Relaxed structures: TiMoS4

One point defect at a time was put into TiMoS4: S vacancy (next to 3 Mo); Ti-on-Mo antisite; H interstitial. The perfect cell has 24 atoms. Its lattice was held, and the atoms relaxed.

A neutral S vacancy (next to 3 Mo) in TiMoS4 (P-6m2), 24-atom cell, relaxed in r2SCAN+D3(BJ) (VASP):
{"group": "P3m1", "cell": {"a": 6.488, "c": 12.157}, "sites": [["Mo", "1c", "2/3", "1/3", 0.9995], ["Mo", "3d", 0.1662, 0.3325, 0.001], ["S", "1a", 0, 0, 0.8795], ["S", "1c", "2/3", "1/3", 0.3749], ["S", "1c", "2/3", "1/3", 0.6243], ["S", "3d", 0.0064, 0.5032, 0.8745], ["S", "3d", 0.1662, 0.3325, 0.6235], ["S", "3d", 0.167, 0.334, 0.3741], ["S", "3d", 0.5014, 0.0028, 0.1254], ["Ti", "1a", 0, 0, 0.4965], ["Ti", "3d", 0.0001, 0.5, 0.5]]}

A neutral Ti-on-Mo antisite in TiMoS4 (P-6m2), 24-atom cell, relaxed in r2SCAN+D3(BJ) (VASP):
{"group": "P-6m2", "cell": {"a": 6.488, "c": 12.157}, "sites": [["Mo", "3j", 0.5009, 0.0018, 0], ["S", "2g", 0, 0, 0.3754], ["S", "2h", "1/3", "2/3", 0.1252], ["S", "6n", 0.335, 0.1675, 0.1246], ["S", "6n", 0.5, 0, 0.3754], ["Ti", "1a", 0, 0, 0], ["Ti", "1d", "1/3", "2/3", 0.5], ["Ti", "3k", 0.3333, 0.1667, 0.5]]}

A neutral Ti-on-Mo antisite in TiMoS4 (P-6m2), 24-atom cell, relaxed in PBE+D3(BJ) (VASP):
{"group": "P-6m2", "cell": {"a": 6.435, "c": 11.886}, "sites": [["Mo", "3j", 0.5006, 0.0012, 0], ["S", "2g", 0, 0, 0.3716], ["S", "2h", "1/3", "2/3", 0.1292], ["S", "6n", 0.3342, 0.1671, 0.1285], ["S", "6n", 0.5, 0.0001, 0.3716], ["Ti", "1a", 0, 0, 0], ["Ti", "1d", "1/3", "2/3", 0.5], ["Ti", "3k", 0.3333, 0.1666, 0.5]]}

A neutral H interstitial in TiMoS4 (P-6m2), 24-atom cell, relaxed in r2SCAN+D3(BJ) (VASP):
{"group": "P3m1", "cell": {"a": 6.488, "c": 12.157}, "sites": [["H", "1a", 0, 0, 0.7214], ["Mo", "1a", 0, 0, 0.9985], ["Mo", "3d", 0.0006, 0.5003, 0.9985], ["S", "1a", 0, 0, 0.3792], ["S", "1a", 0, 0, 0.6102], ["S", "1b", "1/3", "2/3", 0.1244], ["S", "1b", "1/3", "2/3", 0.8723], ["S", "3d", 0.0002, 0.5001, 0.6201], ["S", "3d", 0.0014, 0.5007, 0.368], ["S", "3d", 0.333, 0.1665, 0.1242], ["S", "3d", 0.3341, 0.167, 0.8728], ["Ti", "1b", "1/3", "2/3", 0.494], ["Ti", "3d", 0.3493, 0.1746, 0.4926]]}

A neutral H interstitial in TiMoS4 (P-6m2), 24-atom cell, relaxed in PBE+D3(BJ) (VASP):
{"group": "P3m1", "cell": {"a": 6.435, "c": 11.886}, "sites": [["H", "1a", 0, 0, 0.7272], ["Mo", "1a", 0, 0, 0.9982], ["Mo", "3d", 0.0008, 0.5004, 0.9985], ["S", "1a", 0, 0, 0.3744], ["S", "1a", 0, 0, 0.6126], ["S", "1b", "1/3", "2/3", 0.1282], ["S", "1b", "1/3", "2/3", 0.8684], ["S", "3d", 0.0016, 0.5008, 0.3641], ["S", "3d", 0.3327, 0.1664, 0.128], ["S", "3d", 0.3349, 0.1674, 0.8689], ["S", "3d", 0.5003, 0.0006, 0.6236], ["Ti", "1b", "1/3", "2/3", 0.4948], ["Ti", "3d", 0.3476, 0.1738, 0.4918]]}
